Relaxed structures: PbSi5C5Sn

Biaxial strain was applied to PbSi5C5Sn in the (0001) plane. Positive strain is tensile. Indices refer to the conventional cell of the ordered crystal (P3m1). The atoms and the rest of the lattice relaxed, so that the only stress is the imposed one.

PbSi5C5Sn (P3m1), unstable to distortion according to a learned potential, relaxed in rev-vdW-DF2 (VASP):
{"group": "P3m1", "cell": {"a": 3.12, "c": 19.459}, "sites": [["C", "1a", 0, 0, 0.5763], ["C", "1b", "1/3", "2/3", 0.4458], ["C", "1b", "1/3", "2/3", 0.8351], ["C", "1c", "2/3", "1/3", 0.7058], ["C", "1c", "2/3", "1/3", 0.9639], ["Pb", "1a", 0, 0, 0.2699], ["Si", "1a", 0, 0, 0.4142], ["Si", "1a", 0, 0, 0.6742], ["Si", "1b", "1/3", "2/3", 0.5444], ["Si", "1b", "1/3", "2/3", 0.9335], ["Si", "1c", "2/3", "1/3", 0.8037], ["Sn", "1c", "2/3", "1/3", 0.0795]]}

PbSi5C5Sn (P3m1), -0.8% biaxial strain in the (0001) plane, relaxed in rev-vdW-DF2 (VASP):
{"group": "P3m1", "cell": {"a": 3.096, "c": 19.48}, "sites": [["C", "1a", 0, 0, 0.5763], ["C", "1b", "1/3", "2/3", 0.4459], ["C", "1b", "1/3", "2/3", 0.8353], ["C", "1c", "2/3", "1/3", 0.7059], ["C", "1c", "2/3", "1/3", 0.9641], ["Pb", "1a", 0, 0, 0.2698], ["Si", "1a", 0, 0, 0.4139], ["Si", "1a", 0, 0, 0.674], ["Si", "1b", "1/3", "2/3", 0.5442], ["Si", "1b", "1/3", "2/3", 0.9335], ["Si", "1c", "2/3", "1/3", 0.8036], ["Sn", "1c", "2/3", "1/3", 0.0795]]}

PbSi5C5Sn (P3m1), +0.8% biaxial strain in the (0001) plane, relaxed in rev-vdW-DF2 (VASP):
{"group": "P3m1", "cell": {"a": 3.145, "c": 19.433}, "sites": [["C", "1a", 0, 0, 0.5762], ["C", "1b", "1/3", "2/3", 0.4458], ["C", "1b", "1/3", "2/3", 0.8349], ["C", "1c", "2/3", "1/3", 0.7057], ["C", "1c", "2/3", "1/3", 0.9637], ["Pb", "1a", 0, 0, 0.2699], ["Si", "1a", 0, 0, 0.4143], ["Si", "1a", 0, 0, 0.6743], ["Si", "1b", "1/3", "2/3", 0.5445], ["Si", "1b", "1/3", "2/3", 0.9336], ["Si", "1c", "2/3", "1/3", 0.8037], ["Sn", "1c", "2/3", "1/3", 0.0797]]}

PbSi5C5Sn (P3m1), +1.6% biaxial strain in the (0001) plane, relaxed in rev-vdW-DF2 (VASP) (doubtful):
{"group": "P3m1", "cell": {"a": 3.17, "c": 19.401}, "sites": [["C", "1a", 0, 0, 0.5761], ["C", "1b", "1/3", "2/3", 0.4456], ["C", "1b", "1/3", "2/3", 0.8348], ["C", "1c", "2/3", "1/3", 0.7056], ["C", "1c", "2/3", "1/3", 0.9636], ["Pb", "1a", 0, 0, 0.2697], ["Si", "1a", 0, 0, 0.4143], ["Si", "1a", 0, 0, 0.6744], ["Si", "1b", "1/3", "2/3", 0.5446], ["Si", "1b", "1/3", "2/3", 0.9337], ["Si", "1c", "2/3", "1/3", 0.8039], ["Sn", "1c", "2/3", "1/3", 0.0799]]}

PbSi5C5Sn (P3m1), +1.6% biaxial strain in the (0001) plane, other dimensions held, relaxed in rev-vdW-DF2 (VASP):
{"group": "P3m1", "cell": {"a": 3.17, "c": 19.457}, "sites": [["C", "1a", 0, 0, 0.5763], ["C", "1b", "1/3", "2/3", 0.4462], ["C", "1b", "1/3", "2/3", 0.8345], ["C", "1c", "2/3", "1/3", 0.7056], ["C", "1c", "2/3", "1/3", 0.963], ["Pb", "1a", 0, 0, 0.2706], ["Si", "1a", 0, 0, 0.415], ["Si", "1a", 0, 0, 0.6744], ["Si", "1b", "1/3", "2/3", 0.5449], ["Si", "1b", "1/3", "2/3", 0.9331], ["Si", "1c", "2/3", "1/3", 0.8036], ["Sn", "1c", "2/3", "1/3", 0.079]]}
